Computed properties of In2Ga3Sb2As3 (Imm2)

In2Ga3Sb2As3 was derived from In2Ga3P2As3 (Imm2; itself made from GaAs by substitution) by replacing P by Sb.

Method
Structure relaxed by PBE in the program VASP. Relaxed separately: the machine-learned potential PET-OMAD-S.

Computing times, on virtual CPUs of a shared server
Method | k-points | One run
PBE (VASP) | 6×6×6 | 5.1 min on 2 CPUs
MS2 (VASP) | 6×6×6 | 10 min on 4 CPUs
PET-OMAD-S | n/a | under 1 s on 1 CPU
One run is the wall time to compute the 10-atom cell from scratch, at fixed geometry with those k-points, plus any analysis of its bands, orbitals and charges, which differs between methods.

Properties
Formation energy (eV/atom): PBE gives −0.198, PET-OMAD-S gives −0.167
Volume per atom (Å³): PBE gives 28.57, PET-OMAD-S gives 27.17
Bulk modulus (GPa): PET-OMAD-S gives 52

It has no band gap in PBE.

Stability
At 0 K, PET-OMAD-S finds no imaginary vibration in a supercell of 40 atoms.

Structure
Orthorhombic, Imm2 (No. 44), with a = 4.322 Å, b = 4.322 Å, c = 30.586 Å
Sb 2b (1/2, 0, 0.4429), 2b (1/2, 0, 0.0599)
Ga 2a (0, 0, 0.6109), 2a (0, 0, 0.2002), 2a (0, 0, 0.3918)
As 2b (0, 1/2, 0.1557), 2b (1/2, 0, 0.2443), 2b (0, 1/2, 0.3473)
In 2a (0, 0, 0.0013), 2a (0, 0, 0.7957)